Crystal record: NbFeNi2 (P4/mmm)

NbFeNi2 was derived from TaFeNi2 (Amm2; itself a constructed crystal) by relaxing it anew from a structure of space group P4/mmm, then replacing Ta by Nb.

VASP relaxed the cell in PBEsol, with PBE PAW potentials (Fe, Ni, Nb_sv), a 450 eV cutoff, Gaussian smearing of 0.1 eV. A copy was also relaxed with the machine-learned potential PET-OMat-S.

Computing times, on virtual CPUs of a shared Intel Xeon server
Method | k-points | One run
PBEsol (VASP) | 11×11×11 | not given
OFR2 (VASP) | 11×11×11 | not given
SCAN (GPAW) | 11×11×11 | 6.8 min on 8 CPUs
RPA@PBEsol (VASP) | n/a | not given
PET-OMat-S | n/a | under 1 s on 1 CPU
PBEsol+DMFT (w2dynamics) | 14×14×12 | not given
One run is the wall time to compute the 4-atom cell from scratch, at fixed geometry with those k-points, plus any analysis of its bands, orbitals and charges, which differs between methods. The RPA's time for a cell covers about twenty starts of its program, on the primitive cell and several k-meshes, which count as one run. DMFT's k-points and times are for primitive cells, which can have fewer atoms, and one run covers its bands and all the iterations of its loop.

The anisotropy is the energy with the spins across an axis, as a mean over such directions, less that with them along it. Here that axis is the crystal's main axis of symmetry. It is the spin-orbit part alone, with no dipolar or shape energy, for a perfectly ordered crystal at 0 K, from the magnetic force theorem on a finer k-mesh than the one listed (in the first method, 18×18×17). In tests on 17 metals, PBEsol gave the measured sign for 16, but came within a factor of two for only 10. Bulk NbFeNi2 (NbFeNi2) was computed with parallel spins. At its relaxed geometry under PBEsol, the lower of two antiparallel starts ends about 20 meV per magnetic atom higher, and no other order was tried. The k-mesh alone can make changes of about 3% in the density of states, so its trend here is hardly resolved.

Tetragonal, P4/mmm (No. 123), with a = 3.553 Å, c = 3.747 Å
Fe 1c (1/2, 1/2, 0)
Ni 2e (0, 1/2, 1/2)
Nb 1a (0, 0, 0)

At 0 K, PET-OMat-S finds no imaginary vibration in a supercell of 32 atoms. The RPA's numerical error is about 5 meV per atom in a crystal with a clear gap and 15 in one without (40 in a magnetic metal), or at times three times that, so it doesn't resolve smaller differences. Its formation energies count from magnetic elements whose own energies can be 0.1 to 0.2 eV per atom off. In RPA@PBEsol (VASP), at the PBEsol geometry and so with some strain energy, this crystal's formation energy from the elements is −0.105 eV/atom.

Property | PBEsol | PET-OMat-S
Formation energy (eV/atom) | −0.216 | −0.167
Spin moment per atom (μB) | 0.20 | n/a
Volume per atom (Å³) | 11.82 | 12.39
Magnetocrystalline anisotropy (positive for an easy axis), in meV/atom | 0.003 | n/a

It has no band gap in PBEsol, and the states at the Fermi level are mainly Fe d and Ni d. The hybrid HSE06 in the program VASP has no result, as it failed a test of convergence. Dynamical mean-field theory (PBEsol+DMFT in w2dynamics; U = 6.6 eV and J = 0.82 eV on Fe d; U = 3 eV and J = 0.48 eV on Nb d; U = 8.5 eV and J = 0.93 eV on Ni d) describes the paramagnet at 600 K. Such results depend on U and J. The paramagnet is a Fermi liquid. It has a mass enhancement of 1.6 and no large unscreened d moment.